Relaxed structures: Zr8NO3

One point defect at a time was put into Zr8NO3: O vacancy (site 1 of 2); O interstitial. The perfect cell has 36 atoms. Its lattice was held, and the atoms relaxed.

A neutral O vacancy (site 1 of 2) in Zr8NO3 (C2/m), 36-atom cell, relaxed in r2SCAN:
{"group": "C2/m", "cell": {"a": 10.375, "b": 19.72, "c": 7.7, "beta": 132.35}, "sites": [["N", "2b", 0, 0.5, 0], ["N", "4g", 0, 0.1674, 0], ["O", "4f", 0.25, 0.25, 0.5], ["O", "4g", 0, 0.3333, 0], ["O", "8j", 0.2492, 0.4159, 0.4974], ["Zr", "4i", 0.0408, 0, 0.3409], ["Zr", "4i", 0.0408, 0.5, 0.3303], ["Zr", "8j", 0.0361, 0.3329, 0.3329], ["Zr", "8j", 0.0383, 0.1661, 0.3266], ["Zr", "8j", 0.2068, 0.4182, 0.1628], ["Zr", "8j", 0.2087, 0.249, 0.165], ["Zr", "8j", 0.2112, 0.0857, 0.1688]]}

A neutral O vacancy (site 1 of 2) in Zr8NO3 (C2/m), 36-atom cell, relaxed in PBEsol:
{"group": "C2/m", "cell": {"a": 10.239, "b": 19.621, "c": 7.63, "beta": 132.12}, "sites": [["N", "2b", 0, 0.5, 0], ["N", "4g", 0, 0.1669, 0], ["O", "4f", 0.25, 0.25, 0.5], ["O", "4g", 0, 0.3335, 0], ["O", "8j", 0.2493, 0.4165, 0.4993], ["Zr", "4i", 0.2006, 0.5, 0.6593], ["Zr", "4i", 0.2118, 0, 0.6686], ["Zr", "8j", 0.0418, 0.2488, 0.8353], ["Zr", "8j", 0.0418, 0.4181, 0.837], ["Zr", "8j", 0.0422, 0.0856, 0.832], ["Zr", "8j", 0.2055, 0.1671, 0.6663], ["Zr", "8j", 0.2138, 0.334, 0.673]]}

A neutral O interstitial in Zr8NO3 (C2/m), 36-atom cell, relaxed in r2SCAN:
37
Lattice="-5.1839 0 5.6944 5.1915 0 5.6869 -5.1877 9.8599 0.0038" pbc="T T T"
Zr -1.323 1.674 0.916
Zr 1.335 0.023 1.91
Zr -3.89 6.567 1.871
O -0.07 1.651 2.849
O -5.178 8.223 2.816
O -5.19 4.926 2.878
Zr -1.348 3.291 3.792
Zr -6.524 6.577 3.795
Zr -1.294 6.567 3.824
Zr -6.491 9.857 3.822
Zr 1.319 1.618 4.716
Zr 1.312 4.94 4.745
Zr -3.873 8.264 4.749
Zr -3.861 1.674 4.779
Zr -3.877 4.919 4.759
N 0.004 0.036 5.691
O 0.004 3.234 5.691
N -5.184 3.323 5.694
O -5.184 6.574 5.694
N 0.004 6.573 5.691
O 0.004 9.814 5.691
Zr -6.491 4.919 6.63
Zr -1.305 4.94 6.637
Zr -1.309 8.179 6.626
Zr -6.495 8.264 6.64
Zr -1.311 1.618 6.666
Zr -3.873 3.263 7.573
Zr 1.355 3.291 7.589
Zr -3.844 6.577 7.594
Zr -3.877 9.857 7.567
O -2.588 1.644 8.538
O 0.078 1.651 8.532
O -5.178 4.926 8.51
O -5.189 8.223 8.572
Zr -1.328 0.023 9.472
Zr -1.303 3.263 9.502
Zr -3.867 8.179 10.45

A neutral O interstitial in Zr8NO3 (C2/m), 36-atom cell, relaxed in PBEsol:
37
Lattice="-5.1147 0 5.662 5.1245 0 5.6566 -5.1196 9.8105 0.0027" pbc="T T T"
Zr -1.29 1.665 0.911
Zr 1.295 0.026 1.903
Zr -3.861 6.535 1.863
O -0.081 1.643 2.829
O -5.111 8.184 2.802
O -5.121 4.898 2.859
Zr -1.31 3.278 3.774
Zr -6.411 6.544 3.771
Zr -1.254 6.535 3.799
Zr -6.389 9.805 3.803
Zr 1.28 1.612 4.684
Zr -3.846 4.894 4.734
Zr 1.275 4.915 4.718
Zr -3.842 8.221 4.721
Zr -3.824 1.665 4.751
N 0.005 0.035 5.659
O 0.005 3.222 5.659
N -5.115 3.3 5.662
O -5.115 6.546 5.662
N 0.005 6.535 5.659
O 0.005 9.769 5.659
Zr -1.27 1.612 6.634
Zr -6.384 4.894 6.59
Zr -1.265 4.915 6.601
Zr -1.271 8.139 6.587
Zr -6.388 8.221 6.603
Zr -3.843 3.243 7.535
Zr 1.32 3.278 7.544
Zr -3.84 9.805 7.521
Zr -3.818 6.544 7.553
O -2.552 1.638 8.49
O 0.091 1.643 8.49
O -5.108 4.898 8.465
O -5.119 8.184 8.522
Zr -1.285 0.026 9.416
Zr -1.262 3.243 9.446
Zr -3.834 8.139 10.394
